Rh2CuAl2 (P3m1)

This crystal was built from Ni2CuAl2 (P3m1; itself made from Al3Ni2 by substitution) by replacing Ni by Rh.

Method
VASP relaxed the cell in PBEsol, with PBE PAW potentials (Al, Cu, Rh_pv), a 500 eV cutoff, Gaussian smearing of 0.1 eV. A copy was also relaxed with the machine-learned potential MACE-MPA-0.

Computing times, on virtual CPUs of a shared server
Method | k-points | One run
PBEsol (VASP) | 10×10×7 | 98 s on 1 CPU
MACE-MPA-0 | n/a | under 1 s on 1 CPU
One run is the wall time to compute the 5-atom cell from scratch, at fixed geometry with those k-points, plus any analysis of its bands, orbitals and charges, which differs between methods.

The density of states is a broadened average over interpolated bands, and can be 20% or more from the value at the Fermi level itself.

Structure
{"space_group": "P3m1 (No. 156)", "abc_angstrom": [4.098, 4.098, 5.072], "angles": [90, 90, 120], "sites": [["Al", "1a", 0, 0, 0.9758], ["Al", "1c", 0.6667, 0.3333, 0.3665], ["Rh", "1b", 0.3333, 0.6667, 0.1589], ["Rh", "1c", 0.6667, 0.3333, 0.8511], ["Cu", "1b", 0.3333, 0.6667, 0.6477]]}

Properties
Property | PBEsol | MACE-MPA-0
Formation energy (eV/atom) | −0.492 | −0.520
Volume per atom (Å³) | 14.75 | 15.34
Bulk modulus (GPa) | n/a | 143
Density of states at E_F (states/eV per atom) | 0.37 | n/a

It has no band gap in PBEsol.

Stability
At 0 K, MACE-MPA-0 finds no imaginary vibration in a supercell of 40 atoms.